Relaxed structures: CaGa2Al2

Films of CaGa2Al2 with (100) faces were cut to different thicknesses. Each has the bulk's composition, and bare surfaces. The in-plane lattice was held at the bulk's, and all atoms relaxed.

CaGa2Al2 (P4/nmm), relaxed in PBEsol (GPAW):
{"group": "P4/nmm", "origin": 2, "cell": {"a": 4.305, "c": 10.868}, "sites": [["Al", "2b", 0.25, 0.75, 0.5], ["Al", "2c", 0.25, 0.25, 0.1341], ["Ca", "2c", 0.25, 0.25, 0.7531], ["Ga", "2a", 0.25, 0.75, 0], ["Ga", "2c", 0.25, 0.25, 0.3626]]}

The (100) surface of CaGa2Al2 (P4/nmm), 4.3 Å film, relaxed in r2SCAN (VASP):
10
Lattice="4.307 0 0 0 10.7996 0 0 0 15.1421" pbc="T T F"
Ga 2.154 10.592 6.287
Al 0 1.211 6.372
Ga 0 3.774 6.516
Ca 0 8.406 6.643
Al 2.154 5.271 6.706
Al 0 5.528 8.436
Ca 2.154 2.394 8.499
Ga 2.154 7.025 8.626
Al 2.154 9.589 8.77
Ga 0 0.207 8.855

The (100) surface of CaGa2Al2 (P4/nmm), 4.3 Å film, relaxed in PBEsol (GPAW):
10
Lattice="4.305 0 0 0 10.8678 0 0 0 15.1421" pbc="T T F"
Al 0 1.194 6.349
Ga 2.152 10.614 6.28
Ga 0 3.795 6.462
Al 2.152 5.341 6.689
Ca 0 8.436 6.723
Ca 2.152 2.431 8.419
Al 0 5.527 8.453
Ga 2.152 7.073 8.68
Al 2.152 9.674 8.793
Ga 0 0.254 8.862

The (100) surface of CaGa2Al2 (P4/nmm), 6.4 Å film, relaxed in r2SCAN (VASP):
15
Lattice="4.307 0 0 0 10.7996 0 0 0 17.2842" pbc="T T F"
Al 0 1.366 6.266
Ga 2.154 10.72 6.278
Ga 0 3.92 6.39
Al 2.154 5.322 6.591
Ca 0 8.253 6.598
Ga 0 0.213 8.642
Ca 2.154 2.56 8.642
Al 0 5.3 8.642
Ga 2.154 6.954 8.642
Al 2.154 9.509 8.642
Al 2.154 5.322 10.693
Ca 0 8.253 10.687
Ga 0 3.92 10.894
Al 0 1.366 11.018
Ga 2.154 10.72 11.007

The (100) surface of CaGa2Al2 (P4/nmm), 6.4 Å film, relaxed in PBEsol (GPAW):
15
Lattice="4.305 0 0 0 10.8678 0 0 0 17.2842" pbc="T T F"
Al 0 1.374 6.26
Ga 2.152 10.777 6.282
Ga 0 3.94 6.37
Al 2.152 5.376 6.569
Ca 0 8.294 6.634
Ga 0 0.23 8.642
Ca 2.152 2.592 8.642
Al 0 5.319 8.642
Ga 2.152 6.998 8.642
Al 2.152 9.568 8.642
Ca 0 8.294 10.65
Al 2.152 5.376 10.715
Ga 0 3.94 10.914
Al 0 1.374 11.025
Ga 2.152 10.777 11.003

The (100) surface of CaGa2Al2 (P4/nmm), 8.6 Å film, relaxed in r2SCAN (VASP):
20
Lattice="4.307 0 0 0 10.7996 0 0 0 19.4263" pbc="T T F"
Al 0 1.372 6.259
Ga 2.154 10.701 6.295
Ga 0 3.922 6.389
Al 2.154 5.272 6.586
Ca 0 8.205 6.598
Ga 0 0.085 8.531
Ca 2.154 2.564 8.622
Al 0 5.355 8.634
Ga 2.154 6.912 8.605
Al 2.154 9.43 8.622
Al 0 1.37 10.804
Ga 0 3.887 10.821
Al 2.154 5.445 10.792
Ca 0 8.236 10.805
Ga 2.154 10.715 10.895
Ca 2.154 2.594 12.829
Al 0 5.528 12.84
Ga 2.154 6.877 13.038
Ga 0 0.098 13.131
Al 2.154 9.427 13.167

The (100) surface of CaGa2Al2 (P4/nmm), 8.6 Å film, relaxed in PBEsol (GPAW):
20
Lattice="4.305 0 0 0 10.8678 0 0 0 19.4263" pbc="T T F"
Al 0 1.39 6.236
Ga 2.152 10.746 6.288
Ga 0 3.954 6.354
Al 2.152 5.343 6.576
Ca 0 8.236 6.648
Ga 0 0.1 8.511
Ca 2.152 2.598 8.617
Al 0 5.387 8.626
Ga 2.152 6.967 8.627
Al 2.152 9.492 8.638
Al 0 1.376 10.788
Ga 0 3.9 10.8
Al 2.152 5.481 10.8
Ca 0 8.269 10.809
Ga 2.152 10.767 10.915
Ca 2.152 2.632 12.779
Al 0 5.525 12.85
Ga 0 0.122 13.138
Ga 2.152 6.913 13.072
Al 2.152 9.478 13.191
